Relaxed structures: PuCl3

Films of PuCl3 with (0001) faces were cut to different thicknesses. Each has the bulk's composition, and bare surfaces. The in-plane lattice was held at the bulk's, and all atoms relaxed.

PuCl3 (P63/m), spin-polarized, relaxed in LDA+U:
{"group": "P6_3/m", "cell": {"a": 7.196, "c": 4.178}, "sites": [["Cl", "6h", 0.0852, 0.6996, 0.75], ["Pu", "2c", "1/3", "2/3", 0.25]]}

PuCl3 (P63/m), spin-polarized, relaxed in r2SCAN:
{"group": "P6_3/m", "cell": {"a": 7.407, "c": 4.263}, "sites": [["Cl", "6h", 0.0848, 0.696, 0.75], ["Pu", "2c", "1/3", "2/3", 0.25]]}

The (0001) surface of PuCl3 (P63/m), 4.2 Å film, spin-polarized, relaxed in PBEsol:
8
Lattice="7.2876 0 0 -3.6438 6.3113 0 0 0 15.0776" pbc="T T F"
Cl 4.531 0 6.097
Cl 1.378 2.387 6.097
Cl -2.265 3.924 6.097
Pu 3.644 2.104 7.539
Pu 0 4.208 7.539
Cl 2.757 0 8.98
Cl -1.378 2.387 8.98
Cl 2.265 3.924 8.98

The (0001) surface of PuCl3 (P63/m), 4.2 Å film, spin-polarized, relaxed in LDA+U:
8
Lattice="7.1958 0 0 -3.5979 6.2317 0 0 0 15.0776" pbc="T T F"
Cl 4.509 0 6.092
Cl 1.344 2.327 6.092
Cl -2.254 3.905 6.092
Pu 3.598 2.077 7.539
Pu 0 4.154 7.539
Cl 2.687 0 8.986
Cl -1.344 2.327 8.986
Cl 2.254 3.905 8.986

The (0001) surface of PuCl3 (P63/m), 4.2 Å film, spin-polarized, relaxed in r2SCAN:
8
Lattice="7.4067 0 0 -3.7034 6.4144 0 0 0 15.0776" pbc="T T F"
Cl 4.661 0 6.107
Cl 1.373 2.378 6.107
Cl -2.33 4.036 6.107
Pu 3.703 2.138 7.539
Pu 0 4.276 7.539
Cl 2.746 0 8.971
Cl -1.373 2.378 8.971
Cl 2.33 4.036 8.971

The (0001) surface of PuCl3 (P63/m), 6.2 Å film, spin-polarized, relaxed in PBEsol:
12
Lattice="7.2876 0 0 -3.6438 6.3113 0 0 0 17.1551" pbc="T T F"
Cl 1.066 2.573 6.323
Cl -1.948 4.102 6.323
Cl 0.883 5.948 6.323
Pu 3.644 2.104 6.746
Cl 2.382 0.481 8.578
Cl 5.68 1.822 8.578
Cl 2.87 4.008 8.578
Pu 0 4.208 8.578
Pu 3.644 2.104 10.409
Cl 1.066 2.573 10.832
Cl -1.948 4.102 10.832
Cl 0.883 5.948 10.832

The (0001) surface of PuCl3 (P63/m), 6.2 Å film, spin-polarized, relaxed in LDA+U:
12
Lattice="7.1958 0 0 -3.5979 6.2317 0 0 0 17.1551" pbc="T T F"
Cl 0.994 2.512 6.338
Cl -1.92 4.115 6.338
Cl 0.926 5.837 6.338
Pu 3.598 2.077 6.678
Cl 2.369 0.484 8.578
Cl 5.592 1.81 8.578
Cl 2.832 3.938 8.578
Pu 0 4.154 8.578
Pu 3.598 2.077 10.477
Cl 0.994 2.512 10.817
Cl -1.92 4.115 10.817
Cl 0.926 5.837 10.817

The (0001) surface of PuCl3 (P63/m), 8.3 Å film, spin-polarized, relaxed in PBEsol:
16
Lattice="7.2876 0 0 -3.6438 6.3113 0 0 0 19.2327" pbc="T T F"
Cl 4.531 0 4.809
Cl 1.378 2.387 4.809
Cl -2.265 3.924 4.809
Pu 3.644 2.104 6.251
Pu 0 4.208 6.251
Cl 2.757 0 7.693
Cl -1.379 2.388 7.693
Cl 2.265 3.923 7.693
Cl 4.53 0 11.54
Cl 1.379 2.388 11.54
Cl -2.265 3.923 11.54
Pu 3.644 2.104 12.982
Pu 0 4.208 12.982
Cl 2.757 0 14.424
Cl -1.378 2.387 14.424
Cl 2.265 3.924 14.424

The (0001) surface of PuCl3 (P63/m), 8.3 Å film, spin-polarized, relaxed in LDA+U:
16
Lattice="7.1958 0 0 -3.5979 6.2317 0 0 0 19.2327" pbc="T T F"
Cl 4.495 0 5.283
Cl 1.35 2.339 5.283
Cl -2.248 3.893 5.283
Pu 3.598 2.077 6.735
Pu 0 4.154 6.735
Cl 2.634 0 8.157
Cl -1.317 2.281 8.157
Cl 2.281 3.951 8.157
Cl 4.562 0 11.075
Cl 1.317 2.281 11.075
Cl -2.281 3.951 11.075
Pu 3.598 2.077 12.497
Pu 0 4.154 12.497
Cl 2.7 0 13.949
Cl -1.35 2.339 13.949
Cl 2.248 3.893 13.949

The (0001) surface of PuCl3 (P63/m), 8.3 Å film, spin-polarized, relaxed in r2SCAN:
16
Lattice="7.4067 0 0 -3.7034 6.4144 0 0 0 19.2327" pbc="T T F"
Cl 4.656 0 5.078
Cl 1.376 2.382 5.078
Cl -2.328 4.032 5.078
Pu 3.703 2.138 6.512
Pu 0 4.276 6.512
Cl 2.725 0 7.934
Cl -1.363 2.36 7.934
Cl 2.341 4.054 7.934
Cl 4.682 0 11.298
Cl 1.363 2.36 11.298
Cl -2.341 4.054 11.298
Pu 3.703 2.138 12.72
Pu 0 4.276 12.72
Cl 2.751 0 14.154
Cl -1.376 2.382 14.154
Cl 2.328 4.032 14.154

The (0001) surface of PuCl3 (P63/m), 10.4 Å film, spin-polarized, relaxed in PBEsol:
20
Lattice="7.2876 0 0 -3.6438 6.3113 0 0 0 21.3103" pbc="T T F"
Cl 1.086 2.567 6.304
Cl -1.964 4.087 6.304
Cl 0.878 5.969 6.304
Pu 3.644 2.104 6.886
Pu 0 4.208 8.41
Cl 2.403 0.502 8.669
Cl 5.651 1.83 8.669
Cl 2.877 3.979 8.669
Pu 3.644 2.104 10.655
Cl 0.824 2.533 10.655
Cl -1.862 4.331 10.655
Cl 1.038 5.758 10.655
Cl 2.403 0.502 12.641
Cl 5.651 1.83 12.641
Cl 2.877 3.979 12.641
Pu 0 4.208 12.9
Pu 3.644 2.104 14.425
Cl 1.086 2.567 15.006
Cl -1.964 4.087 15.006
Cl 0.878 5.969 15.006
